Relaxed structures: CoPAs2Cl2

Sheets with different numbers of (001) layers were taken from layered CoPAs2Cl2, stacked as in the bulk. Indices refer to the conventional cell of the ordered crystal (C2). Each sheet stands free in vacuum, and its atoms and in-plane lattice relaxed.

A sheet of CoPAs2Cl2 (C2), 1 layer, spin-polarized, relaxed in rev-vdW-DF2 (VASP):
12
Lattice="7.1112 0.0949 0 -3.1014 5.7788 0 0 0 16.6166" pbc="T T F"
Cl 1.386 4.779 6.025
Cl -0.048 1.642 6.641
As -1.961 4.467 6.994
As 3.707 1.935 7.237
P 0.144 5.39 7.582
Co -0.106 0.197 8.308
Co -1.377 2.566 8.308
P 2.54 2.954 9.034
As 0.349 3.854 9.38
As 4.473 4.198 9.623
Cl 5.769 1.043 9.975
Cl 2.363 1.582 10.591

A sheet of CoPAs2Cl2 (C2), 2 layers, spin-polarized, relaxed in rev-vdW-DF2 (VASP):
24
Lattice="7.1128 0.0889 0 -3.1071 5.7893 0 0 0 22.8095" pbc="T T F"
Cl 1.186 4.682 5.822
Cl -0.215 1.548 6.462
As -2.141 4.397 6.81
As 3.555 1.858 6.971
P -0.031 5.324 7.387
Co 6.807 0.181 8.126
Co 5.553 2.58 8.109
P 2.367 2.879 8.761
As 0.181 3.766 9.181
As 4.28 4.092 9.442
Cl 5.527 0.946 9.755
Cl 2.149 1.372 10.185
Cl 0.23 0.342 12.624
Cl 2.724 3.17 13.055
As 3.898 0.159 13.368
As -0.677 3.305 13.629
P 5.966 1.083 14.049
Co 2.653 1.681 14.684
Co 1.348 4.051 14.701
P -1.858 4.343 15.423
As 3.054 5.317 15.838
As 0.08 5.589 15.999
Cl 1.39 2.409 16.348
Cl 5.117 3.063 16.987
